Relaxed structures: Ba3Co4Ge4

One point defect at a time was put into Ba3Co4Ge4: Co-on-Ge antisite; Ba vacancy; Co interstitial. The perfect cell has 33 atoms. Its lattice was held, and the atoms relaxed.

Ba3Co4Ge4 (I-43m), relaxed in r2SCAN:
{"group": "I-43m", "cell": {"a": 7.665}, "sites": [["Ba", "6b", 0, 0, 0.5], ["Co", "8c", 0.1187, 0.1187, 0.8813], ["Ge", "8c", 0.1858, 0.1858, 0.1858]]}

Ba3Co4Ge4 (I-43m), relaxed in PBEsol:
{"group": "I-43m", "cell": {"a": 7.546}, "sites": [["Ba", "6b", 0, 0, 0.5], ["Co", "8c", 0.1206, 0.1206, 0.8794], ["Ge", "8c", 0.1891, 0.1891, 0.1891]]}

A neutral Co-on-Ge antisite in Ba3Co4Ge4 (I-43m), 33-atom cell, spin-polarized, relaxed in r2SCAN (doubtful):
33
Lattice="0 7.6649 0 7.6649 0 0 -3.8324 3.8324 -11.4973" pbc="T T T"
Ba 0.095 7.57 -11.424
Co -2.889 10.554 -10.605
Co 2.791 4.874 -10.463
Ge -2.458 5.264 -10.089
Ge 2.401 10.122 -10.089
Ge -1.479 9.144 -9.196
Co 1.367 6.298 -9.007
Co -0.948 6.731 -8.569
Co 0.934 8.613 -8.569
Ba 3.92 3.745 -7.66
Ba 0.135 3.862 -7.749
Ba 3.803 7.53 -7.749
Co -0.848 8.512 -6.87
Co 0.9 6.765 -6.695
Ge -1.473 6.105 -6.191
Ge 1.56 9.138 -6.191
Ge 5.24 2.425 -5.168
Ge 2.428 5.237 -5.247
Co 2.872 2.881 -4.782
Co 4.784 4.793 -4.782
Ba -0.073 7.738 -3.869
Ba 0.001 3.864 -3.814
Ba 3.801 7.664 -3.814
Co 4.752 2.913 -2.857
Co 2.908 4.757 -2.851
Ge 2.398 2.412 -2.36
Ge 5.253 5.267 -2.36
Ge 1.419 6.245 -1.516
Ge 6.209 1.456 -1.411
Co 0.922 0.914 -0.962
Co 6.751 6.743 -0.962
Ba 0.036 3.858 -0.044
Ba 3.807 7.629 -0.044

A neutral Co-on-Ge antisite in Ba3Co4Ge4 (I-43m), 33-atom cell, spin-polarized, relaxed in PBEsol:
33
Lattice="0 7.5458 0 7.5458 0 0 -3.7729 3.7729 -11.3187" pbc="T T T"
Ba 0.095 7.451 -11.248
Co 2.835 4.711 -10.385
Co -2.845 10.391 -10.409
Ge -2.366 5.174 -9.919
Ge 2.372 9.912 -9.919
Ge -1.455 9 -8.985
Co 1.39 6.155 -8.937
Co -0.91 6.683 -8.412
Co 0.863 8.456 -8.412
Ba 0.087 3.84 -7.634
Ba 3.706 7.459 -7.634
Ba 3.799 3.747 -7.547
Co 0.858 6.688 -6.646
Co -0.937 8.483 -6.634
Ge -1.465 6.103 -6.105
Ge 1.443 9.011 -6.105
Ge 5.196 2.35 -5.187
Ge 2.362 5.183 -5.167
Co 2.85 2.856 -4.68
Co 4.69 4.695 -4.68
Ba -0.007 3.773 -3.77
Ba -0.006 7.552 -3.784
Ba 3.773 7.552 -3.77
Co 4.686 2.859 -2.855
Co 2.867 4.679 -2.835
Ge 2.353 2.355 -2.328
Ge 5.19 5.193 -2.328
Ge 6.131 1.415 -1.432
Ge 1.432 6.114 -1.445
Co 0.917 0.899 -0.921
Co 6.647 6.628 -0.921
Ba 0.031 3.764 -0.032
Ba 3.782 7.515 -0.032

A neutral Ba vacancy in Ba3Co4Ge4 (I-43m), 33-atom cell, relaxed in r2SCAN:
{"group": "I-42m", "cell": {"a": 7.665, "c": 22.995}, "sites": [["Ba", "4c", 0, 0.5, 0], ["Ba", "4e", 0, 0, 0.1681], ["Ba", "8h", 0, 0.5, 0.1648], ["Co", "8i", 0.1178, 0.1178, 0.2971], ["Co", "8i", 0.1184, 0.1184, 0.9606], ["Co", "8i", 0.1196, 0.1196, 0.6235], ["Ge", "8i", 0.1753, 0.1753, 0.4044], ["Ge", "8i", 0.1833, 0.1833, 0.7263], ["Ge", "8i", 0.1843, 0.1843, 0.0618]]}

A neutral Ba vacancy in Ba3Co4Ge4 (I-43m), 33-atom cell, relaxed in PBEsol:
{"group": "I-42m", "cell": {"a": 7.546, "c": 22.637}, "sites": [["Ba", "4c", 0, 0.5, 0], ["Ba", "4e", 0, 0, 0.1675], ["Ba", "8h", 0, 0.5, 0.1647], ["Co", "8i", 0.1205, 0.1205, 0.9599], ["Co", "8i", 0.1206, 0.1206, 0.2951], ["Co", "8i", 0.1212, 0.1212, 0.6241], ["Ge", "8i", 0.1766, 0.1766, 0.4059], ["Ge", "8i", 0.1881, 0.1881, 0.7282], ["Ge", "8i", 0.1885, 0.1885, 0.0628]]}

A neutral Co interstitial in Ba3Co4Ge4 (I-43m), 33-atom cell, relaxed in r2SCAN:
{"group": "I-4", "cell": {"a": 7.665, "c": 22.995}, "sites": [["Ba", "2a", 0, 0, 0], ["Ba", "4e", 0, 0, 0.3312], ["Ba", "4f", 0, 0.5, 0.1409], ["Ba", "4f", 0, 0.5, 0.5074], ["Ba", "4f", 0, 0.5, 0.6737], ["Co", "2c", 0, 0.5, 0.25], ["Co", "8g", 0.1145, 0.882, 0.8719], ["Co", "8g", 0.1162, 0.8699, 0.2058], ["Co", "8g", 0.12, 0.1206, 0.4597], ["Ge", "8g", 0.1763, 0.1969, 0.8964], ["Ge", "8g", 0.1776, 0.2156, 0.2271], ["Ge", "8g", 0.18, 0.815, 0.4392]]}

A neutral Co interstitial in Ba3Co4Ge4 (I-43m), 33-atom cell, relaxed in PBEsol:
{"group": "I-4", "cell": {"a": 7.546, "c": 22.637}, "sites": [["Ba", "2a", 0, 0, 0], ["Ba", "4e", 0, 0, 0.3308], ["Ba", "4f", 0, 0.5, 0.1406], ["Ba", "4f", 0, 0.5, 0.5064], ["Ba", "4f", 0, 0.5, 0.6741], ["Co", "2c", 0, 0.5, 0.25], ["Co", "8g", 0.1173, 0.8791, 0.8735], ["Co", "8g", 0.118, 0.8706, 0.2058], ["Co", "8g", 0.1208, 0.1223, 0.4591], ["Ge", "8g", 0.179, 0.2005, 0.8977], ["Ge", "8g", 0.1794, 0.2162, 0.2273], ["Ge", "8g", 0.1852, 0.8121, 0.4379]]}
